Relaxed structures: Ta2CrMn3

The amount of Zn in Ta2CrMn3 was varied, by putting it in place of one Mn atom in cells of 24 and 12 atoms. In each cell the atoms and the lattice relaxed.

Zn substituting for Mn in Ta2CrMn3 (R-3m), 8.33% Zn, spin-polarized, relaxed in r2SCAN (doubtful):
{"group": "C2/m", "cell": {"a": 9.728, "b": 9.944, "c": 6.914, "beta": 92.4}, "sites": [["Cr", "4h", 0, 0.2503, 0.5], ["Cr", "4i", 0.243, 0.5, 0], ["Mn", "2b", 0, 0.5, 0], ["Mn", "4f", 0.25, 0.25, 0.5], ["Mn", "8j", 0.1239, 0.3744, 0.7492], ["Mn", "8j", 0.1278, 0.1249, 0.7491], ["Ta", "4i", 0.1249, 0.5, 0.3759], ["Ta", "4i", 0.1259, 0, 0.3767], ["Ta", "8j", 0.1266, 0.2506, 0.1266], ["Zn", "2a", 0, 0, 0]]}

Zn substituting for Mn in Ta2CrMn3 (R-3m), 8.33% Zn, spin-polarized, relaxed in PBEsol:
{"group": "C2/m", "cell": {"a": 9.564, "b": 9.62, "c": 6.78, "beta": 91.92}, "sites": [["Cr", "4h", 0, 0.2505, 0.5], ["Cr", "4i", 0.2415, 0.5, 0.0012], ["Mn", "2b", 0, 0.5, 0], ["Mn", "4f", 0.25, 0.25, 0.5], ["Mn", "8j", 0.125, 0.3745, 0.7484], ["Mn", "8j", 0.1276, 0.1254, 0.7459], ["Ta", "4i", 0.1232, 0, 0.3754], ["Ta", "4i", 0.1234, 0.5, 0.3773], ["Ta", "8j", 0.1264, 0.2504, 0.1244], ["Zn", "2a", 0, 0, 0]]}

Zn substituting for Mn in Ta2CrMn3 (R-3m), 16.7% Zn, spin-polarized, relaxed in r2SCAN (doubtful):
12
Lattice="-2.4856 4.334 -0.0466 4.9713 0 0 -2.4856 1.5308 -7.819" pbc="T T T"
Ta -2.486 4.452 -7.387
Mn -1.243 2.232 -5.876
Mn 1.243 2.232 -5.876
Zn 0 4.399 -5.899
Ta -2.486 4.345 -4.411
Cr 0 2.9 -3.899
Ta 2.486 1.465 -3.417
Mn 0 1.466 -1.966
Mn -1.243 3.633 -1.99
Mn 1.243 3.633 -1.99
Ta 2.486 1.467 -0.516
Cr 0 0.032 -0.033

Zn substituting for Mn in Ta2CrMn3 (R-3m), 16.7% Zn, spin-polarized, relaxed in PBEsol:
12
Lattice="-2.3912 4.2431 -0.0282 4.7824 0 0 -2.3912 1.4666 -7.7212" pbc="T T T"
Ta -2.391 4.317 -7.282
Mn -1.196 2.161 -5.798
Mn 1.196 2.161 -5.798
Zn 0 4.282 -5.812
Ta -2.391 4.247 -4.342
Cr 0 2.815 -3.816
Ta 2.391 1.458 -3.385
Mn -1.196 3.549 -1.951
Mn 1.196 3.549 -1.951
Mn 0 1.427 -1.937
Ta 2.391 1.396 -0.49
Cr 0 0.04 -0.059
